Cubic NaCdAs from first principles

The starting structure is a calculated one from the Open Quantum Materials Database.

How was it computed?
VASP relaxed the cell in r2SCAN, with PBE PAW potentials (Na_pv, As, Cd), a 450 eV cutoff, Gaussian smearing of 0.02 eV. That geometry also served for the hybrid HSE06 (VASP) and RPA@r2SCAN (VASP). A copy was also relaxed with PBEsol (Quantum ESPRESSO).

Computing times, on virtual CPUs of a shared Intel Xeon server
Method | k-points | One run
r2SCAN (VASP) | 7×7×7 | not given
r2SCAN (GPAW) | 7×7×7 | 46 s on 2 CPUs
PBEsol (Quantum ESPRESSO) | 7×7×7 | not given
r2SCAN+D3(BJ) (GPAW) | 7×7×7 | 44 s on 2 CPUs
SCAN+rVV10 (VASP) | 7×7×7 | not given
HSE06 (VASP) | 4×4×4 | not given
LC-ωPBE (VASP) | 4×4×4 | not given
RPA@r2SCAN (VASP) | n/a | not given
One run is the wall time to compute the 3-atom cell from scratch, at fixed geometry with those k-points, plus any analysis of its bands, orbitals and charges, which differs between methods. The RPA's time for a cell covers about twenty starts of its program, on the primitive cell and several k-meshes, which count as one run.

The RPA's numerical error is about 5 meV per atom in a crystal with a clear gap and 15 in one without, or at times three times that, so it doesn't resolve smaller differences.

Where are the atoms?
data_NaCdAs
_symmetry_space_group_name_H-M 'F-43m'
_symmetry_Int_Tables_number 216
_cell_length_a 6.545
_cell_length_b 6.545
_cell_length_c 6.545
_cell_angle_alpha 90
_cell_angle_beta 90
_cell_angle_gamma 90
loop_
_atom_site_label
_atom_site_fract_x
_atom_site_fract_y
_atom_site_fract_z
Na1 0 0 0
As1 0.25 0.25 0.25
Cd1 0 0 0.5

What does the calculation predict?
Property | Method and value
Band gap (eV) | r2SCAN gives 0.00, HSE06 gives 0.26, PBEsol gives 0.00
Formation energy (eV/atom) | r2SCAN gives −0.487, PBEsol gives −0.325, RPA@r2SCAN gives −0.432
Volume per atom (Å³) | r2SCAN gives 23.36, PBEsol gives 23.05
Bulk modulus (GPa) | PBEsol gives 44
Shear modulus (GPa) | PBEsol gives 26
Debye temperature from elasticity (K) | PBEsol gives 262

It has no band gap in r2SCAN. LC-ωPBE typically makes a semiconductor's gap 4.5 eV too wide. The hybrid LC-ωPBE in the program VASP disagrees on the band gap, giving 4.48 eV.

What is known of its stability?
At 0 K, the machine-learned potential MACE-MPA-0 finds no imaginary vibration in a supercell of 24 atoms.